CoIn4 (Im-3m)

The starting structure is a calculated one from the Alexandria database (agm003193446).

Method
Structure relaxed by r2SCAN in our DFT code. Relaxed separately: the hybrid HSE06 (our DFT code) and PBEsol (Quantum ESPRESSO).

Computing times, on virtual CPUs of a shared AMD EPYC server
Method | k-points | One run
r2SCAN (our DFT code) | 8×8×8 | 58 s on 1 CPU
r2SCAN (VASP) | 8×8×8 | not given
PBEsol (Quantum ESPRESSO) | 8×8×8 | not given
r2SCAN (our DFT code, second run) | 8×8×8 | 1.8 min on 1 CPU
MS0 (VASP) | 8×8×8 | not given
HSE06 (our DFT code) | 7×7×7 | 67 s on 8 CPUs
RPA@PBEsol (VASP) | n/a | not given
PBEsol+DMFT (w2dynamics) | 14×14×14 | not given
One run is the wall time to compute the 5-atom cell from scratch, at fixed geometry with those k-points, plus any analysis of its bands, orbitals and charges, which differs between methods. The RPA's time for a cell covers about twenty starts of its program, on the primitive cell and several k-meshes, which count as one run. DMFT's k-points and times are for primitive cells, which can have fewer atoms, and one run covers its bands and all the iterations of its loop.

A machine-learned potential finds that this structure, once disturbed, distorts and gains at least 12 meV per atom. r2SCAN tends to overstate a metal's moments. HSE06 tends to make a metal's bands too wide and its moments too large, so a GGA is often nearer to measurement. The density of states is a broadened average over interpolated bands, and can be 20% or more from the value at the Fermi level itself. Bulk CoIn4 was computed with parallel spins. At its relaxed geometry under PBEsol, the lower of two antiparallel starts ends within 15 meV per magnetic atom, so the true order is left open. That test may not hold for r2SCAN, which finds much larger moments.

Structure
{"space_group": "Im-3m (No. 229)", "abc_angstrom": [6.126, 6.126, 6.126], "angles": [90, 90, 90], "sites": [["Co", "2a", 0, 0, 0], ["In", "8c", 0.25, 0.25, 0.25]]}

Properties
Property | r2SCAN | HSE06 | PBEsol
Formation energy (eV/atom) | 0.004 | 0.025 | 0.037
Spin moment per atom (μB) | 0.27 | 0.28 | 0.00
Volume per atom (Å³) | 22.99 | 23.55 | 21.95
Bulk modulus (GPa) | n/a | 54 | n/a
Density of states at E_F (states/eV per atom) | 0.49 | 0.34 | 0.89
Highest phonon at Γ (cm⁻¹) | n/a | 222 | n/a

It has no band gap in r2SCAN, and the states at the Fermi level are mainly In p and Co d. It has none in HSE06 either. Dynamical mean-field theory (PBEsol+DMFT in w2dynamics; U = 7.3 eV and J = 0.88 eV on Co d) describes the paramagnet at 600 K. Such results depend on U and J. The paramagnet is a Fermi liquid. It has a mass enhancement of 1.3 and no large unscreened d moment.

Stability
At 0 K, HSE06 finds no imaginary vibration at the zone centre, though the machine-learned potential PET-OMat-S finds a vibration that is very soft or unstable. The RPA's numerical error is about 5 meV per atom in a crystal with a clear gap and 15 in one without, or at times three times that, so it doesn't resolve smaller differences. Its formation energies count from magnetic elements whose own energies can be 0.1 to 0.2 eV per atom off. In RPA@PBEsol (VASP), at the r2SCAN geometry and so with some strain energy, this crystal's formation energy from the elements is 0.037 eV/atom.